Relaxed structures: MoVS2Se2

The amount of Cl in MoVS2Se2 was varied, by putting it in place of one S atom in cells of 24 and 12 atoms. In each cell the atoms and the lattice relaxed.

Cl substituting for S in MoVS2Se2 (P-6m2), 12.5% Cl, spin-polarized, relaxed in PBE+D3(BJ) (VASP):
{"group": "P3m1", "cell": {"a": 6.417, "c": 12.167}, "sites": [["Cl", "1a", 0, 0, 0.1228], ["Mo", "1a", 0, 0, 0.501], ["Mo", "3d", 0.0001, 0.5001, 0.5013], ["S", "1a", 0, 0, 0.884], ["S", "3d", 0.001, 0.5005, 0.1183], ["S", "3d", 0.5007, 0.0014, 0.8776], ["Se", "1b", "1/3", "2/3", 0.3612], ["Se", "1b", "1/3", "2/3", 0.641], ["Se", "3d", 0.333, 0.1665, 0.641], ["Se", "3d", 0.3341, 0.167, 0.3615], ["V", "1b", "1/3", "2/3", 0.9971], ["V", "3d", 0.3443, 0.1721, 0.998]]}

Cl substituting for S in MoVS2Se2 (P-6m2), 25% Cl, spin-polarized, relaxed in PBE+D3(BJ) (VASP):
12
Lattice="3.2084 0 0 -1.6042 2.7786 0 0 0 24.465" pbc="T T T"
Cl 1.604 0.926 1.444
Se 0 1.852 4.52
Mo 1.604 0.926 6.218
Se 0 1.852 7.921
S 1.604 0.926 10.794
V 0 1.852 12.254
S 1.604 0.926 13.712
Se 0 1.852 16.592
Mo 1.604 0.926 18.292
Se 0 1.852 19.991
S 1.604 0.926 22.919
V 0 1.852 24.364
